Relaxed structures: LiPdAl2

In LiPdAl2, every Li atom was replaced by Zn, Ag or Cd. Each began in the structure of LiPdAl2, and the atoms and the lattice relaxed within its symmetry.

LiPdAl2 (Fm-3m), relaxed in PBE (VASP):
{"group": "Fm-3m", "cell": {"a": 6.104}, "sites": [["Al", "8c", 0.25, 0.25, 0.25], ["Li", "4a", 0, 0, 0], ["Pd", "4b", 0, 0, 0.5]]}

LiPdAl2 (Fm-3m), relaxed in revPBE (SIESTA):
{"group": "Fm-3m", "cell": {"a": 6.153}, "sites": [["Al", "8c", 0.25, 0.25, 0.25], ["Li", "4a", 0, 0, 0], ["Pd", "4b", 0, 0, 0.5]]}

ZnPdAl2 (Fm-3m), unstable to distortion according to a learned potential, relaxed in revPBE (SIESTA):
{"group": "Fm-3m", "cell": {"a": 6.259}, "sites": [["Al", "8c", 0.25, 0.25, 0.25], ["Pd", "4b", 0, 0, 0.5], ["Zn", "4a", 0, 0, 0]]}

AgPdAl2 (Fm-3m), relaxed in revPBE (SIESTA):
{"group": "Fm-3m", "cell": {"a": 6.325}, "sites": [["Ag", "4a", 0, 0, 0], ["Al", "8c", 0.25, 0.25, 0.25], ["Pd", "4b", 0, 0, 0.5]]}

CdPdAl2 (Fm-3m), unstable to distortion according to a learned potential, relaxed in PBEsol (Quantum ESPRESSO):
{"group": "Fm-3m", "cell": {"a": 6.362}, "sites": [["Al", "8c", 0.25, 0.25, 0.25], ["Cd", "4a", 0, 0, 0], ["Pd", "4b", 0, 0, 0.5]]}

CdPdAl2 (Fm-3m), unstable to distortion according to a learned potential, relaxed in r2SCAN (GPAW):
{"group": "Fm-3m", "cell": {"a": 6.373}, "sites": [["Al", "8c", 0.25, 0.25, 0.25], ["Cd", "4a", 0, 0, 0], ["Pd", "4b", 0, 0, 0.5]]}

CdPdAl2 (Fm-3m), unstable to distortion according to a learned potential, relaxed in revPBE (SIESTA):
{"group": "Fm-3m", "cell": {"a": 6.515}, "sites": [["Al", "8c", 0.25, 0.25, 0.25], ["Cd", "4a", 0, 0, 0], ["Pd", "4b", 0, 0, 0.5]]}

AgPdAl2 (Fm-3m), held on the lattice of LiPdAl2, relaxed in PBE (VASP):
{"group": "Fm-3m", "cell": {"a": 6.104}, "sites": [["Ag", "4a", 0, 0, 0], ["Al", "8c", 0.25, 0.25, 0.25], ["Pd", "4b", 0, 0, 0.5]]}

AgPdAl2 (Fm-3m), held on the lattice of LiPdAl2, relaxed in revPBE (SIESTA):
{"group": "Fm-3m", "cell": {"a": 6.153}, "sites": [["Ag", "4a", 0, 0, 0], ["Al", "8c", 0.25, 0.25, 0.25], ["Pd", "4b", 0, 0, 0.5]]}
